Computed properties of WIr2Co (Ama2)

The starting structure is a calculated one from the Open Quantum Materials Database.

Structure relaxed by r2SCAN in our DFT code. Relaxed separately: the hybrid HSE06 (our DFT code), PBEsol (our DFT code) and the hybrid HSEsol+SOC (our DFT code).

Computing times, on virtual CPUs of a shared AMD EPYC server
Method | k-points | One run
r2SCAN (our DFT code) | 9×8×8 | 2.9 min on 1 CPU
PBEsol (our DFT code) | 9×8×8 | 85 s on 1 CPU
r2SCAN (our DFT code, second run) | 9×8×8 | 71 s on 1 CPU
rMS-RPBEl (VASP) | 9×8×8 | not given
HSE06 (our DFT code) | 7×7×7 | 1.7 min on 6 CPUs
HSEsol+SOC (our DFT code) | 7×7×7 | 7.8 min on 16 CPUs
PBEsol+DMFT (w2dynamics) | 8×8×8 | not given
One run is the wall time to compute the 8-atom cell from scratch, at fixed geometry with those k-points, plus any analysis of its bands, orbitals and charges, which differs between methods. DMFT's k-points and times are for primitive cells, which can have fewer atoms, and one run covers its bands and all the iterations of its loop.

The properties listed below are for a state with no moment on Co. HSE06 tends to make a metal's bands too wide and its moments too large, so a GGA is often nearer to measurement. HSEsol+SOC tends to make a metal's bands too wide and its moments too large, so a GGA is often nearer to measurement. HSEsol is HSE06's screened hybrid on PBEsol in place of PBE. The density of states is a broadened average over interpolated bands, and can be 20% or more from the value at the Fermi level itself.

Property | r2SCAN | HSE06 | PBEsol | HSEsol+SOC
Formation energy (eV/atom) | −0.189 | −0.069 | −0.269 | n/a
Volume per atom (Å³) | 13.53 | 13.34 | 13.40 | 13.14
Bulk modulus (GPa) | 354 | n/a | 359 | n/a
Density of states at E_F (states/eV per atom) | 0.71 | 0.53 | 0.72 | 0.41
Shear modulus (GPa) | 178 | n/a | 184 | n/a
Debye temperature from elasticity (K) | 423 | n/a | 430 | n/a
Highest phonon at Γ (cm⁻¹) | n/a | n/a | 234 | n/a

It has no band gap in r2SCAN, and the states at the Fermi level are mainly Co d and Ir d. It has none in HSE06 or HSEsol+SOC either. The machine-learned potential SevenNet-0 disagrees on the shear modulus, giving 83 GPa. Dynamical mean-field theory (PBEsol+DMFT in w2dynamics; U = 7.3 eV and J = 0.88 eV on Co d) describes the paramagnet at 600 K. Such results depend on U and J. The paramagnet is a Fermi liquid. It has a mass enhancement of 1.3 and no large unscreened d moment.

At 0 K, PBEsol finds no imaginary vibration at the zone centre.

{"space_group": "Ama2 (No. 40)", "abc_angstrom": [4.305, 9.356, 5.375], "angles": [90, 90, 90], "sites": [["Co", "4b", 0.25, 0.4202, 0.2623], ["W", "4b", 0.25, 0.1638, 0.9998], ["Ir", "4b", 0.25, 0.164, 0.5169], ["Ir", "4b", 0.75, 0.0816, 0.2602]]}